Relaxed structures: Ag3Cu3Sn2

Biaxial strain was applied to Ag3Cu3Sn2 in the (001) plane. Positive strain is tensile. Indices refer to the conventional cell of the ordered crystal (Pmm2). The atoms and the rest of the lattice relaxed, so that the only stress is the imposed one.

Ag3Cu3Sn2 (Pmm2), -3% biaxial strain in the (001) plane, relaxed in PBEsol:
{"group": "Pmm2", "cell": {"a": 4.351, "b": 5.63, "c": 5.205}, "sites": [["Ag", "1c", 0.5, 0, 0.6864], ["Ag", "2g", 0, 0.2574, 0.8584], ["Cu", "1b", 0, 0.5, 0.3082], ["Cu", "2h", 0.5, 0.2641, 0.1671], ["Sn", "1a", 0, 0, 0.3295], ["Sn", "1d", 0.5, 0.5, 0.6249]]}

Ag3Cu3Sn2 (Pmm2), -3% biaxial strain in the (001) plane, other dimensions held, relaxed in PBEsol:
{"group": "Pmm2", "cell": {"a": 4.351, "b": 5.63, "c": 4.958}, "sites": [["Ag", "1c", 0.5, 0, 0.6827], ["Ag", "2g", 0, 0.2579, 0.8517], ["Cu", "1b", 0, 0.5, 0.3186], ["Cu", "2h", 0.5, 0.2646, 0.1668], ["Sn", "1a", 0, 0, 0.3257], ["Sn", "1d", 0.5, 0.5, 0.636]]}
